Relaxed structures: NbV4C3

In NbV4C3 at 5 GPa, every Nb atom was replaced by Ti or Zr. Each began in the structure of NbV4C3, and the atoms and the lattice relaxed at 5 GPa within its symmetry.

TiV4C3 (P63/mmc), at 5 GPa, relaxed in r2SCAN (VASP):
{"group": "P6_3/mmc", "cell": {"a": 2.892, "c": 23.17}, "sites": [["C", "2a", 0, 0, 0], ["C", "4f", "1/3", "2/3", 0.6054], ["Ti", "2c", "1/3", "2/3", 0.25], ["V", "4e", 0, 0, 0.1519], ["V", "4f", "1/3", "2/3", 0.0526]]}

TiV4C3 (P63/mmc), at 5 GPa, relaxed in PBEsol (GPAW):
{"group": "P6_3/mmc", "cell": {"a": 2.876, "c": 23.046}, "sites": [["C", "2a", 0, 0, 0], ["C", "4f", "1/3", "2/3", 0.6055], ["Ti", "2c", "1/3", "2/3", 0.25], ["V", "4e", 0, 0, 0.1524], ["V", "4f", "1/3", "2/3", 0.0529]]}
